Relaxed structures: Sn3S2Se4

In Sn3S2Se4, one Se atom in 16 (site 4 of 4) was replaced by Cl, Br or Sb. All runs used one cell of 36 atoms, in which the atoms and the lattice relaxed.

Sn3S2Se4 (P3m1), relaxed in PBE+D3(BJ) (VASP):
{"group": "P3m1", "cell": {"a": 3.779, "c": 18.015}, "sites": [["S", "1a", 0, 0, 0.2508], ["S", "1a", 0, 0, 0.5799], ["Se", "1a", 0, 0, 0.913], ["Se", "1c", "2/3", "1/3", 0.092], ["Se", "1c", "2/3", "1/3", 0.4203], ["Se", "1c", "2/3", "1/3", 0.7495], ["Sn", "1b", "1/3", "2/3", 0.0027], ["Sn", "1b", "1/3", "2/3", 0.3314], ["Sn", "1b", "1/3", "2/3", 0.6604]]}

Cl substituting for Se (site 4 of 4) in Sn3S2Se4 (P3m1), 1 in 16, relaxed in PBE+D3(BJ) (VASP):
{"group": "P3m1", "cell": {"a": 7.569, "c": 17.916}, "sites": [["Cl", "1a", 0, 0, 0.7483], ["S", "1c", "2/3", "1/3", 0.2497], ["S", "1c", "2/3", "1/3", 0.5745], ["S", "3d", 0.1639, 0.3279, 0.5821], ["S", "3d", 0.1664, 0.3327, 0.2494], ["Se", "1a", 0, 0, 0.093], ["Se", "1a", 0, 0, 0.4201], ["Se", "1c", "2/3", "1/3", 0.9131], ["Se", "3d", 0.0008, 0.5004, 0.0929], ["Se", "3d", 0.0015, 0.5008, 0.4201], ["Se", "3d", 0.1664, 0.3329, 0.9126], ["Se", "3d", 0.5009, 0.0018, 0.7525], ["Sn", "1b", "1/3", "2/3", 0.0026], ["Sn", "1b", "1/3", "2/3", 0.3297], ["Sn", "1b", "1/3", "2/3", 0.6637], ["Sn", "3d", 0.3331, 0.1665, 0.3306], ["Sn", "3d", 0.3334, 0.1667, 0.0034], ["Sn", "3d", 0.3455, 0.1727, 0.6582]]}

Br substituting for Se (site 4 of 4) in Sn3S2Se4 (P3m1), 1 in 16, relaxed in PBE+D3(BJ) (VASP):
{"group": "P3m1", "cell": {"a": 7.576, "c": 17.998}, "sites": [["Br", "1a", 0, 0, 0.7554], ["S", "1c", "2/3", "1/3", 0.25], ["S", "1c", "2/3", "1/3", 0.5725], ["S", "3d", 0.1646, 0.3292, 0.5804], ["S", "3d", 0.1663, 0.3326, 0.2495], ["Se", "1a", 0, 0, 0.0936], ["Se", "1a", 0, 0, 0.4195], ["Se", "1c", "2/3", "1/3", 0.9146], ["Se", "3d", 0.0017, 0.5008, 0.4194], ["Se", "3d", 0.1676, 0.3352, 0.9149], ["Se", "3d", 0.5004, 0.0009, 0.0942], ["Se", "3d", 0.5012, 0.0025, 0.7499], ["Sn", "1b", "1/3", "2/3", 0.0057], ["Sn", "1b", "1/3", "2/3", 0.3294], ["Sn", "1b", "1/3", "2/3", 0.6621], ["Sn", "3d", 0.3331, 0.1666, 0.3305], ["Sn", "3d", 0.3335, 0.1668, 0.0045], ["Sn", "3d", 0.346, 0.173, 0.6559]]}

Sb substituting for Se (site 4 of 4) in Sn3S2Se4 (P3m1), 1 in 16, relaxed in PBE+D3(BJ) (VASP):
{"group": "P3m1", "cell": {"a": 7.594, "c": 17.768}, "sites": [["S", "1c", "2/3", "1/3", 0.2484], ["S", "1c", "2/3", "1/3", 0.5771], ["S", "3d", 0.167, 0.334, 0.2478], ["S", "3d", 0.1682, 0.3364, 0.5772], ["Sb", "1a", 0, 0, 0.814], ["Se", "1a", 0, 0, 0.0874], ["Se", "1a", 0, 0, 0.4195], ["Se", "1c", "2/3", "1/3", 0.9062], ["Se", "3d", 0.0009, 0.5005, 0.42], ["Se", "3d", 0.0015, 0.5007, 0.7521], ["Se", "3d", 0.1687, 0.3374, 0.9019], ["Se", "3d", 0.5072, 0.0144, 0.0945], ["Sn", "1b", "1/3", "2/3", 0.0189], ["Sn", "1b", "1/3", "2/3", 0.3297], ["Sn", "1b", "1/3", "2/3", 0.6599], ["Sn", "3d", 0.3334, 0.1667, 0.3299], ["Sn", "3d", 0.3364, 0.1682, 0.9987], ["Sn", "3d", 0.3389, 0.1694, 0.6577]]}
